Relaxed structures: MgMnTi2O6

In MgMnTi2O6, one Ti atom in 8 (site 2 of 2) was replaced by Sc or Sb. All runs used one cell of 40 atoms, in which the atoms and the lattice relaxed.

MgMnTi2O6 (R3), spin-polarized, relaxed in PBE (VASP):
{"group": "R3", "cell": {"a": 5.127, "c": 14.132}, "sites": [["Mg", "3a", 0, 0, 0.645], ["Mn", "3a", 0, 0, 0.3582], ["O", "9b", 0.017, 0.6402, 0.4199], ["O", "9b", 0.0343, 0.3493, 0.9119], ["Ti", "3a", 0, 0, 0.1458], ["Ti", "3a", 0, 0, 0.8555]]}

Sc substituting for Ti (site 2 of 2) in MgMnTi2O6 (R3), 1 in 8, spin-polarized, relaxed in PBE (VASP):
{"group": "R3", "cell": {"a": 10.277, "c": 14.076}, "sites": [["Mg", "3a", 0, 0, 0.3559], ["Mg", "9b", 0, 0.4997, 0.3549], ["Mn", "3a", 0, 0, 0.6455], ["Mn", "9b", 0.1658, 0.3348, 0.9775], ["O", "9b", 0.0047, 0.1789, 0.579], ["O", "9b", 0.0089, 0.6563, 0.246], ["O", "9b", 0.0144, 0.1591, 0.2472], ["O", "9b", 0.017, 0.8434, 0.0875], ["O", "9b", 0.0192, 0.3431, 0.0875], ["O", "9b", 0.1568, 0.6772, 0.0858], ["O", "9b", 0.1623, 0.4756, 0.5819], ["O", "9b", 0.1634, 0.1507, 0.7519], ["Sc", "3a", 0, 0, 0.8576], ["Ti", "3a", 0, 0, 0.1451], ["Ti", "9b", 0.1654, 0.3341, 0.4781], ["Ti", "9b", 0.1655, 0.831, 0.188]]}

Sb substituting for Ti (site 2 of 2) in MgMnTi2O6 (R3), 1 in 8, spin-polarized, relaxed in PBE (VASP):
{"group": "R3", "cell": {"a": 10.321, "c": 14.175}, "sites": [["Mg", "3a", 0, 0, 0.3529], ["Mg", "9b", 0.0001, 0.4996, 0.3558], ["Mn", "3a", 0, 0, 0.6321], ["Mn", "9b", 0.1662, 0.83, 0.9759], ["O", "9b", 0.008, 0.6896, 0.5805], ["O", "9b", 0.0088, 0.1897, 0.5798], ["O", "9b", 0.0129, 0.1571, 0.2468], ["O", "9b", 0.0157, 0.8412, 0.089], ["O", "9b", 0.0176, 0.342, 0.0878], ["O", "9b", 0.1602, 0.1499, 0.7562], ["O", "9b", 0.1609, 0.6758, 0.0883], ["O", "9b", 0.1739, 0.4863, 0.5815], ["Sb", "3a", 0, 0, 0.8481], ["Ti", "3a", 0, 0, 0.1451], ["Ti", "9b", 0.0046, 0.504, 0.8526], ["Ti", "9b", 0.0117, 0.5024, 0.1464]]}
